Relaxed structures from a DFT study of interstitial H in Cu2O (Pn-3m)

They can include metastable forms and reference structures, such as a clean host or a free molecule. Learned potentials proposed many of the starting structures, and made any amorphous part.

A periodic cell (Cu36HO18, atomic moments summing to 1 μB), relaxed in r2SCAN:
55
Lattice="0 -4.2466 -8.4931 -8.4931 0 4.2466 -4.2466 8.4931 0" pbc="T T T"
O -3.176 1.034 -7.459
Cu -4.191 -2.089 -6.537
Cu -2.135 -0.038 -6.378
Cu -4.268 2.054 -6.389
Cu -6.304 4.239 -6.38
O -5.362 -1.037 -5.623
O -1.08 -1.103 -5.305
O -5.353 3.084 -5.327
O -9.553 3.231 -5.266
Cu -4.345 -0.071 -4.365
Cu -6.309 -2.027 -4.331
Cu -2.208 2.067 -4.251
Cu -8.435 -4.151 -4.24
Cu -2.165 -2.128 -4.231
Cu -8.466 0.056 -4.237
Cu -6.431 2.097 -4.218
Cu -10.615 2.151 -4.223
Cu -4.34 4.17 -4.246
Cu -8.492 4.283 -4.198
O -7.345 -3.098 -3.199
H -5.321 -1.045 -3.195
O -3.27 0.97 -3.229
O -7.426 1.045 -3.089
O -7.498 5.388 -3.118
Cu -4.271 2.101 -2.174
Cu -8.467 -2.122 -2.12
Cu -2.134 0.029 -2.128
Cu -8.533 2.111 -2.08
Cu -10.638 4.261 -2.116
Cu -6.415 4.282 -2.129
Cu -4.289 6.386 -2.099
Cu -4.332 -2.038 -2.025
Cu -6.338 -0.036 -2.021
O -5.319 3.193 -1.129
O -9.642 3.15 -1.045
O -5.267 7.532 -1.048
O -5.345 -1.046 -0.788
Cu -6.367 2.115 -0.061
Cu -1.996 2.19 -0.052
Cu -8.59 4.29 -0.054
Cu -4.246 4.25 -0.061
Cu -6.4 6.473 -0.059
Cu -8.495 -0.03 -0.012
Cu -4.179 0.044 0.096
Cu -10.707 6.348 0.144
O -7.532 5.423 0.941
O -7.417 1.054 1.025
O -3.011 1.114 1.026
O -11.817 5.239 1.093
Cu -6.444 4.311 1.904
Cu -8.446 2.157 2.073
Cu -10.654 4.255 2.112
Cu -8.525 6.431 2.115
Cu -6.361 0.05 2.152
O -9.472 3.272 3.114

A periodic cell (Cu36HO18, charge +1), relaxed in HSE06:
55
Lattice="0 -4.2466 -8.4931 -8.4931 0 4.2466 -4.2466 8.4931 0" pbc="T T T"
O -3.184 1.013 -7.446
Cu -4.194 -2.092 -6.47
Cu -2.118 -0.037 -6.374
Cu -4.246 2.07 -6.386
Cu -6.312 4.236 -6.38
O -5.348 -1.023 -5.527
O -1.05 -1.093 -5.307
O -5.325 3.109 -5.326
O -9.545 3.203 -5.252
Cu -6.286 -2.033 -4.299
Cu -4.333 -0.065 -4.315
Cu -8.46 0.019 -4.254
Cu -2.179 2.023 -4.255
Cu -8.413 -4.168 -4.224
Cu -2.137 -2.112 -4.231
Cu -10.607 2.114 -4.214
Cu -6.381 2.08 -4.236
Cu -4.314 4.186 -4.234
Cu -8.486 4.271 -4.202
O -7.304 -3.105 -3.185
H -5.282 -1.055 -3.185
O -3.265 0.959 -3.198
O -7.369 0.992 -3.132
O -7.505 5.409 -3.136
Cu -4.261 2.109 -2.15
Cu -8.453 -2.134 -2.117
Cu -6.306 -0.073 -2.058
Cu -2.118 0.011 -2.107
Cu -8.477 2.062 -2.108
Cu -10.604 4.219 -2.119
Cu -6.43 4.294 -2.122
Cu -4.284 6.376 -2.076
Cu -4.33 -2.055 -2.036
O -9.6 3.091 -1.067
O -5.338 3.192 -1.122
O -5.268 7.508 -1.015
O -5.336 -1.069 -0.849
Cu -8.571 4.237 -0.057
Cu -8.476 -0.028 0.002
Cu -6.361 2.112 -0.04
Cu -2.02 2.154 -0.039
Cu -4.257 4.231 -0.049
Cu -6.399 6.44 -0.03
Cu -4.196 0.03 0.089
Cu -10.694 6.322 0.114
O -7.39 1.037 1.044
O -3.057 1.102 1.049
O -7.539 5.382 0.954
O -11.79 5.245 1.112
Cu -6.452 4.299 1.962
Cu -8.442 2.131 2.079
Cu -10.646 4.222 2.12
Cu -8.54 6.404 2.112
Cu -6.347 0.012 2.159
O -9.483 3.221 3.127

A periodic cell (Cu36HO18, net moment 1 μB), relaxed in HSE06:
55
Lattice="0 -4.2466 -8.4931 -8.4931 0 4.2466 -4.2466 8.4931 0" pbc="T T T"
O -3.294 0.948 -7.326
Cu -6.415 4.296 -6.361
Cu -4.335 -2.032 -6.282
Cu -2.159 -0.053 -6.284
Cu -4.306 2.122 -6.332
H -5.314 -3.197 -5.291
O -5.324 -0.793 -5.276
O -9.587 2.883 -5.256
O -5.358 3.232 -5.308
O -1.031 -1.057 -5.236
Cu -6.324 -2.03 -4.279
Cu -6.406 2.146 -4.251
Cu -8.595 4.164 -4.299
Cu -2.136 -2.122 -4.224
Cu -8.486 -0.056 -4.247
Cu -4.221 0.137 -4.159
Cu -10.688 1.911 -4.179
Cu -2.127 2.111 -4.212
Cu -12.71 4.271 -4.202
Cu -4.262 4.262 -4.248
O -7.514 5.293 -3.257
O -7.41 -3.103 -3.193
O -7.421 1.025 -3.198
O -3.125 1.101 -3.048
Cu -8.525 2.071 -2.17
Cu -10.669 4.246 -2.151
Cu -6.453 4.249 -2.182
Cu -8.475 -2.089 -2.093
Cu -4.255 -2.118 -2.143
Cu -6.346 -0.005 -2.114
Cu -4.268 2.153 -2.072
Cu -4.187 6.35 -2.109
Cu -2.055 0.002 -2.044
O -9.634 3.114 -1.144
O -5.411 3.2 -1.09
O -5.277 -1.054 -1.043
O -5.222 7.414 -1.028
Cu -8.559 4.189 -0.113
Cu -6.363 6.357 -0.062
Cu -4.247 0.022 0.039
Cu -6.401 2.111 0.014
Cu -2.151 2.119 0.04
Cu -4.345 4.193 0.035
Cu -10.589 6.367 0.011
Cu -8.443 -0.013 0.071
O -7.486 5.277 0.902
O -7.351 1.011 1.138
O -3.257 1.13 1.127
O -11.648 5.28 1.058
Cu -8.465 2.073 2.146
Cu -10.616 4.186 2.123
Cu -6.417 4.347 2.065
Cu -8.528 6.221 2.071
Cu -6.3 -0.105 2.219
O -9.557 3.121 3.191

A periodic cell (Cu36HO18, charge -1), relaxed in HSE06:
55
Lattice="0 -4.2466 -8.4931 -8.4931 0 4.2466 -4.2466 8.4931 0" pbc="T T T"
H -5.102 3.05 -7.516
O -3.177 1.131 -7.193
Cu -6.122 4.056 -6.86
Cu -2.08 -0.021 -6.279
Cu -4.293 -2.03 -6.205
Cu -4.318 2.215 -6.097
O -0.967 -1.144 -5.338
O -5.396 -0.92 -5.256
O -9.602 3.117 -5.274
O -5.458 3.291 -4.99
Cu -2.089 -2.162 -4.276
Cu -6.369 -2.097 -4.246
Cu -8.558 -0.093 -4.219
Cu -4.324 0.144 -4.204
Cu -2.163 2.204 -4.23
Cu -8.537 4.215 -4.239
Cu -10.648 2.106 -4.135
Cu -6.481 2.138 -4.064
Cu -4.2 4.267 -4.142
O -7.389 -3.255 -3.28
O -7.452 5.303 -3.224
O -7.526 0.96 -3.125
O -3.259 1.203 -3.139
Cu -4.099 6.329 -2.36
Cu -2.133 0.032 -2.311
Cu -8.431 -2.21 -2.183
Cu -10.586 4.242 -2.154
Cu -4.176 -2.064 -2.143
Cu -6.339 0.018 -2.091
Cu -8.528 2.084 -2.077
Cu -6.359 4.33 -2.083
Cu -4.261 2.247 -2.006
O -5.265 7.377 -1.476
O -5.154 -0.933 -1.066
O -9.538 3.21 -1.045
O -5.282 3.345 -0.94
Cu -6.335 6.416 -0.194
Cu -10.43 6.418 -0.062
Cu -8.421 -0.025 -0.044
Cu -8.463 4.288 -0.021
Cu -4.19 0.098 0.12
Cu -2.176 2.089 0.141
Cu -6.343 2.216 0.053
Cu -4.219 4.363 0.17
O -7.385 1.066 1.036
O -11.417 5.27 0.972
O -7.425 5.401 0.994
O -3.228 1.122 1.307
Cu -6.376 -0.021 2.145
Cu -8.5 2.038 2.14
Cu -10.518 4.184 2.139
Cu -6.422 4.362 2.121
Cu -8.499 6.379 2.121
O -9.592 3.046 3.235
Cu -8.507 -0.038 4.038

A periodic cell (Cu36HO18, charge +1), relaxed in DD-RSH-CAM:
55
Lattice="0 -4.2466 -8.4931 -8.4931 0 4.2466 -4.2466 8.4931 0" pbc="T T T"
O -3.185 1.015 -7.444
Cu -4.196 -2.092 -6.471
Cu -2.116 -0.035 -6.375
Cu -4.245 2.075 -6.386
Cu -6.313 4.236 -6.377
O -5.345 -1.025 -5.512
O -1.051 -1.091 -5.306
O -5.322 3.111 -5.323
O -9.545 3.203 -5.255
Cu -6.292 -2.036 -4.306
Cu -4.33 -0.062 -4.321
Cu -8.459 0.015 -4.254
Cu -2.177 2.029 -4.254
Cu -8.416 -4.172 -4.225
Cu -2.137 -2.112 -4.231
Cu -10.608 2.113 -4.217
Cu -6.379 2.081 -4.235
Cu -4.309 4.188 -4.232
Cu -8.49 4.274 -4.204
O -7.305 -3.1 -3.189
H -5.279 -1.055 -3.186
O -3.271 0.958 -3.203
O -7.366 0.989 -3.134
O -7.511 5.412 -3.135
Cu -8.453 -2.13 -2.116
Cu -6.31 -0.07 -2.054
Cu -2.122 0.01 -2.109
Cu -8.476 2.061 -2.111
Cu -4.265 2.108 -2.15
Cu -10.605 4.22 -2.121
Cu -6.428 4.294 -2.123
Cu -4.283 6.375 -2.076
Cu -4.328 -2.057 -2.033
O -9.597 3.095 -1.07
O -5.338 3.191 -1.118
O -5.272 7.506 -1.019
O -5.334 -1.069 -0.865
Cu -8.568 4.235 -0.054
Cu -8.478 -0.025 0.002
Cu -6.363 2.115 -0.036
Cu -2.025 2.151 -0.037
Cu -4.257 4.231 -0.045
Cu -6.396 6.437 -0.028
Cu -4.199 0.026 0.09
Cu -10.689 6.324 0.114
O -7.391 1.037 1.045
O -7.536 5.379 0.955
O -3.06 1.099 1.051
O -11.785 5.247 1.113
Cu -6.447 4.298 1.966
Cu -8.446 2.129 2.079
Cu -10.644 4.221 2.122
Cu -8.537 6.403 2.111
Cu -6.348 0.007 2.154
O -9.485 3.216 3.13

A periodic cell (Cu36HO18, charge -1), relaxed in DD-RSH-CAM:
55
Lattice="0 -4.2466 -8.4931 -8.4931 0 4.2466 -4.2466 8.4931 0" pbc="T T T"
H -5.15 3.064 -7.495
O -3.151 1.102 -7.239
Cu -6.163 4.071 -6.748
Cu -4.301 -2.027 -6.254
Cu -2.072 -0.034 -6.293
Cu -4.299 2.197 -6.14
O -0.975 -1.143 -5.323
O -5.38 -0.927 -5.27
O -9.591 3.134 -5.281
O -5.414 3.258 -4.965
Cu -2.095 -2.185 -4.29
Cu -8.509 4.216 -4.259
Cu -6.367 -2.077 -4.247
Cu -8.534 -0.083 -4.205
Cu -4.309 0.131 -4.219
Cu -10.634 2.11 -4.155
Cu -4.187 4.263 -4.122
Cu -6.459 2.129 -4.048
O -7.387 -3.22 -3.268
O -3.255 1.199 -3.158
O -7.458 5.304 -3.221
O -7.517 0.976 -3.105
Cu -2.137 0.044 -2.313
Cu -4.112 6.34 -2.335
Cu -8.431 -2.196 -2.164
Cu -10.601 4.254 -2.153
Cu -4.184 -2.068 -2.148
Cu -6.342 0.014 -2.082
Cu -8.526 2.1 -2.073
Cu -6.37 4.326 -2.088
Cu -4.262 2.245 -2.027
O -5.28 7.395 -1.476
O -5.174 -0.961 -1.067
O -9.553 3.217 -1.056
O -5.292 3.334 -0.956
Cu -0.02 -0.066 -0.155
Cu -6.317 6.42 -0.151
Cu -8.433 -0.027 -0.023
Cu -10.647 2.194 0.006
Cu -6.342 2.207 0.046
Cu -8.484 4.28 -0.015
Cu -10.45 6.408 -0.046
Cu -4.206 0.094 0.083
Cu -2.171 2.105 0.102
Cu -4.216 4.352 0.137
O -7.383 1.068 1.042
O -11.434 5.278 1.007
O -7.446 5.378 1.007
O -3.242 1.14 1.236
Cu -6.368 -0.01 2.144
Cu -8.483 2.053 2.139
Cu -6.422 4.352 2.122
Cu -8.497 6.381 2.125
Cu -10.515 4.188 2.151
O -9.56 3.064 3.235

A periodic cell (Cu36HO18, net moment 1 μB), relaxed in HSE06:
55
Lattice="0 -4.2466 -8.4931 -8.4931 0 4.2466 -4.2466 8.4931 0" pbc="T T T"
O -3.241 1.136 -7.364
H -5.316 3.194 -7.444
Cu -2.159 0.026 -6.375
Cu -4.274 -2.136 -6.338
Cu -4.336 2.208 -6.281
Cu -6.34 4.203 -6.276
O -1.069 -1.063 -5.369
O -5.38 -1.088 -5.309
O -9.575 3.156 -5.303
O -5.346 3.2 -5.042
Cu -6.434 -2.17 -4.261
Cu -2.123 -2.137 -4.303
Cu -4.333 0.039 -4.299
Cu -8.498 4.224 -4.255
Cu -8.574 -0.063 -4.249
Cu -10.653 2.124 -4.229
Cu -6.46 2.1 -4.11
Cu -4.193 4.293 -4.146
O -3.287 1.169 -3.289
O -7.504 -3.257 -3.235
O -7.419 5.299 -3.217
O -7.564 1 -3.147
Cu -2.195 0.064 -2.324
Cu -4.193 6.402 -2.269
Cu -8.515 -2.151 -2.169
Cu -4.205 -2.091 -2.174
Cu -6.405 0.003 -2.135
Cu -8.546 2.14 -2.096
Cu -4.285 2.183 -2.123
Cu -10.631 4.276 -2.137
Cu -6.362 4.283 -2.103
O -5.357 7.46 -1.358
O -5.233 -0.984 -1.129
O -9.533 3.278 -1.05
O -5.308 3.234 -1.016
Cu -0.099 -0.064 -0.1
Cu -8.489 -0.005 -0.058
Cu -10.505 6.433 -0.055
Cu -6.314 6.468 -0.076
Cu -4.219 0.049 0.002
Cu -6.369 2.14 0.011
Cu -2.167 2.093 0.024
Cu -10.652 2.218 -0.047
Cu -8.444 4.328 -0.001
Cu -4.249 4.291 0.048
O -7.425 1.036 1.031
O -11.518 5.36 1.03
O -7.367 5.39 1.044
O -3.175 1.041 1.142
Cu -6.374 -0.022 2.114
Cu -8.508 2.067 2.1
Cu -10.56 4.24 2.115
Cu -6.395 4.264 2.122
Cu -8.476 6.379 2.127
O -9.591 3.098 3.168

A periodic cell (Cu36HO18, net moment 1 μB), relaxed in DD-RSH-CAM:
55
Lattice="0 -4.2466 -8.4931 -8.4931 0 4.2466 -4.2466 8.4931 0" pbc="T T T"
O -3.27 0.981 -7.347
Cu -6.406 4.275 -6.393
Cu -4.283 -2.003 -6.344
Cu -2.159 -0.048 -6.299
Cu -4.305 2.115 -6.343
O -5.322 -0.834 -5.282
O -9.568 2.912 -5.269
O -5.366 3.213 -5.318
H -5.235 -3.262 -5.17
O -1.055 -1.07 -5.241
Cu -8.571 4.152 -4.32
Cu -4.271 4.241 -4.251
Cu -8.484 -4.214 -4.218
Cu -2.158 -2.152 -4.233
Cu -6.395 -1.953 -4.218
Cu -8.471 -0.045 -4.239
Cu -4.253 0.126 -4.175
Cu -10.667 1.935 -4.195
Cu -6.409 2.137 -4.243
Cu -2.138 2.133 -4.219
O -7.438 -3.115 -3.174
O -7.434 1.049 -3.166
O -7.528 5.253 -3.242
O -3.15 1.101 -3.089
Cu -6.433 4.219 -2.178
Cu -8.497 -2.095 -2.088
Cu -4.273 -2.134 -2.146
Cu -6.362 -0.011 -2.105
Cu -2.096 0.009 -2.062
Cu -8.527 2.092 -2.137
Cu -4.27 2.144 -2.079
Cu -10.683 4.266 -2.108
Cu -4.214 6.35 -2.115
O -9.614 3.145 -1.115
O -5.39 3.185 -1.073
O -5.25 7.426 -1.055
O -5.289 -1.068 -1.042
Cu -8.547 4.206 -0.065
Cu -4.242 0.013 0.021
Cu -6.374 2.084 0.032
Cu -2.124 2.125 0
Cu -4.316 4.202 0.027
Cu -10.609 6.362 0.016
Cu -6.368 6.384 -0.049
Cu -8.439 -0.037 0.058
O -7.453 5.285 0.933
O -7.365 1 1.145
O -3.218 1.119 1.075
O -11.678 5.277 1.058
Cu -8.449 2.09 2.146
Cu -10.618 4.196 2.106
Cu -6.405 4.338 2.094
Cu -8.509 6.239 2.072
Cu -6.309 -0.113 2.196
O -9.539 3.156 3.171

A periodic cell (Cu36HO18, atomic moments summing to 1 μB), relaxed in r2SCAN:
55
Lattice="0 -4.2466 -8.4931 -8.4931 0 4.2466 -4.2466 8.4931 0" pbc="T T T"
O -3.252 1.142 -7.364
H -5.321 3.201 -7.442
Cu -2.168 0.035 -6.375
Cu -4.287 -2.136 -6.326
Cu -4.332 2.209 -6.272
Cu -6.338 4.211 -6.268
O -1.072 -1.054 -5.375
O -5.396 -1.096 -5.291
O -9.573 3.144 -5.305
O -5.345 3.2 -5.034
Cu -6.454 -2.18 -4.251
Cu -2.121 -2.132 -4.308
Cu -4.343 0.043 -4.301
Cu -8.495 4.216 -4.259
Cu -8.586 -0.077 -4.246
Cu -10.658 2.119 -4.231
Cu -4.179 4.291 -4.151
Cu -6.461 2.102 -4.102
O -3.286 1.176 -3.306
O -7.516 -3.276 -3.229
O -7.57 0.992 -3.154
O -7.418 5.3 -3.222
Cu -2.198 0.064 -2.342
Cu -4.191 6.404 -2.29
Cu -8.518 -2.146 -2.174
Cu -4.2 -2.089 -2.174
Cu -6.407 0.008 -2.134
Cu -8.535 2.139 -2.099
Cu -4.278 2.184 -2.131
Cu -10.627 4.275 -2.128
Cu -6.361 4.296 -2.094
O -5.362 7.456 -1.376
O -5.225 -0.975 -1.133
O -5.306 3.231 -1.019
O -9.514 3.286 -1.048
Cu -0.098 -0.071 -0.118
Cu -8.493 0.004 -0.061
Cu -10.647 2.226 -0.058
Cu -10.489 6.436 -0.052
Cu -6.309 6.466 -0.085
Cu -4.219 0.056 0.01
Cu -2.184 2.097 0.028
Cu -6.369 2.151 0.024
Cu -8.435 4.342 0.006
Cu -4.246 4.283 0.049
O -7.423 1.034 1.034
O -11.504 5.361 1.026
O -7.345 5.395 1.047
O -3.18 1.045 1.158
Cu -6.382 -0.038 2.115
Cu -8.514 2.054 2.104
Cu -10.551 4.239 2.113
Cu -6.391 4.261 2.131
Cu -8.467 6.371 2.126
O -9.599 3.084 3.167
